Relaxed structures: Fe2CoSi

In Fe2CoSi, a fraction x of the Co atoms was replaced by Ni. Every composition used one cell of 12 atoms with 3 of these sites, and the atoms and the lattice relaxed.

Fe2CoSi (I-4m2), spin-polarized, relaxed in r2SCAN (our DFT code):
{"group": "I-4m2", "cell": {"a": 3.936, "c": 5.565}, "sites": [["Co", "2b", 0, 0, 0.5], ["Fe", "2a", 0, 0, 0], ["Fe", "2d", 0, 0.5, 0.75], ["Si", "2c", 0, 0.5, 0.25]]}

Fe2CoSi (started in I-4m2), spin-polarized, relaxed in PBEsol (our DFT code):
{"group": "Imm2", "cell": {"a": 3.912, "b": 3.912, "c": 5.534}, "sites": [["Co", "2a", 0, 0, 0.5], ["Fe", "2a", 0, 0, 0.0001], ["Fe", "2b", 0, 0.5, 0.75], ["Si", "2b", 0, 0.5, 0.25]]}

Fe2CoSi (started in I-4m2), spin-polarized, relaxed in SOGGA11 (VASP):
{"group": "Imm2", "cell": {"a": 4.018, "b": 4.019, "c": 5.685}, "sites": [["Co", "2a", 0, 0, 0.4999], ["Fe", "2a", 0, 0, 0.0001], ["Fe", "2b", 0, 0.5, 0.75], ["Si", "2b", 0, 0.5, 0.25]]}

Fe6Co2NiSi3 (Imm2), spin-polarized, relaxed in PBEsol (our DFT code):
{"group": "Imm2", "cell": {"a": 3.919, "b": 11.757, "c": 5.56}, "sites": [["Co", "4d", 0, 0.3329, 0.5002], ["Fe", "2a", 0, 0, 0.9996], ["Fe", "2b", 0, 0.5, 0.257], ["Fe", "4d", 0, 0.1685, 0.247], ["Fe", "4d", 0, 0.3355, 0.0001], ["Ni", "2a", 0, 0, 0.4993], ["Si", "2b", 0, 0.5, 0.7479], ["Si", "4d", 0, 0.1676, 0.7509]]}

Fe6Co2NiSi3 (Imm2), spin-polarized, relaxed in SOGGA11 (VASP):
{"group": "Imm2", "cell": {"a": 4.033, "b": 12.097, "c": 5.72}, "sites": [["Co", "4d", 0, 0.3327, 0.5002], ["Fe", "2a", 0, 0, 0.9993], ["Fe", "2b", 0, 0.5, 0.2585], ["Fe", "4d", 0, 0.169, 0.2462], ["Fe", "4d", 0, 0.336, 0.0002], ["Ni", "2a", 0, 0, 0.499], ["Si", "2b", 0, 0.5, 0.7463], ["Si", "4d", 0, 0.1683, 0.7518]]}

Fe6Co2NiSi3 (Imm2), spin-polarized, relaxed in HSE06 (our DFT code):
{"group": "Imm2", "cell": {"a": 3.952, "b": 11.858, "c": 5.731}, "sites": [["Co", "4d", 0, 0.3379, 0.5001], ["Fe", "2a", 0, 0, 0.9998], ["Fe", "2b", 0, 0.5, 0.7506], ["Fe", "4d", 0, 0.1716, 0.7494], ["Fe", "4d", 0, 0.3344, 0], ["Ni", "2a", 0, 0, 0.4997], ["Si", "2b", 0, 0.5, 0.2406], ["Si", "4d", 0, 0.1706, 0.255]]}

Fe6Co2NiSi3 (Imm2), spin-polarized, relaxed in HSE12 (our DFT code):
{"group": "Imm2", "cell": {"a": 3.948, "b": 11.826, "c": 5.903}, "sites": [["Co", "4d", 0, 0.3291, 0.5012], ["Fe", "2a", 0, 0, 0.0032], ["Fe", "2b", 0, 0.5, 0.2758], ["Fe", "4d", 0, 0.1701, 0.2355], ["Fe", "4d", 0, 0.3417, 0.9986], ["Ni", "2a", 0, 0, 0.4994], ["Si", "2b", 0, 0.5, 0.7358], ["Si", "4d", 0, 0.1645, 0.7577]]}

Fe6CoNi2Si3 (Imm2), spin-polarized, relaxed in PBEsol (our DFT code):
{"group": "Imm2", "cell": {"a": 3.923, "b": 11.771, "c": 5.575}, "sites": [["Co", "2a", 0, 0, 0.5016], ["Fe", "2a", 0, 0, 0], ["Fe", "2b", 0, 0.5, 0.2436], ["Fe", "4d", 0, 0.164, 0.2535], ["Fe", "4d", 0, 0.3313, 0.0002], ["Ni", "4d", 0, 0.3335, 0.4989], ["Si", "2b", 0, 0.5, 0.751], ["Si", "4d", 0, 0.1664, 0.7494]]}

Fe6CoNi2Si3 (Imm2), spin-polarized, relaxed in HSE12 (our DFT code):
{"group": "Imm2", "cell": {"a": 3.974, "b": 11.928, "c": 5.63}, "sites": [["Co", "2a", 0, 0, 0.499], ["Fe", "2a", 0, 0, 0.9991], ["Fe", "2b", 0, 0.5, 0.7592], ["Fe", "4d", 0, 0.1638, 0.7455], ["Fe", "4d", 0, 0.3305, 0.0005], ["Ni", "4d", 0, 0.3336, 0.5003], ["Si", "2b", 0, 0.5, 0.2475], ["Si", "4d", 0, 0.165, 0.2513]]}

Fe2NiSi (Imm2), spin-polarized, relaxed in r2SCAN (our DFT code):
{"group": "Imm2", "cell": {"a": 3.976, "b": 3.978, "c": 5.622}, "sites": [["Fe", "2a", 0, 0, 0], ["Fe", "2b", 0, 0.5, 0.2499], ["Ni", "2a", 0, 0, 0.5], ["Si", "2b", 0, 0.5, 0.7501]]}

Fe2NiSi (started in Imm2), spin-polarized, relaxed in PBEsol (our DFT code):
{"group": "I-4m2", "cell": {"a": 3.935, "c": 5.563}, "sites": [["Fe", "2a", 0, 0, 0], ["Fe", "2c", 0, 0.5, 0.25], ["Ni", "2b", 0, 0, 0.5], ["Si", "2d", 0, 0.5, 0.75]]}

Fe2NiSi (Imm2), spin-polarized, relaxed in HSE06 (our DFT code):
{"group": "Imm2", "cell": {"a": 4.003, "b": 4.005, "c": 5.662}, "sites": [["Fe", "2a", 0, 0, 0], ["Fe", "2b", 0, 0.5, 0.75], ["Ni", "2a", 0, 0, 0.5], ["Si", "2b", 0, 0.5, 0.25]]}

Fe2NiSi (Imm2), spin-polarized, relaxed in HSE12 (our DFT code):
{"group": "Imm2", "cell": {"a": 3.999, "b": 4.0, "c": 5.656}, "sites": [["Fe", "2a", 0, 0, 0], ["Fe", "2b", 0, 0.5, 0.75], ["Ni", "2a", 0, 0, 0.5], ["Si", "2b", 0, 0.5, 0.25]]}
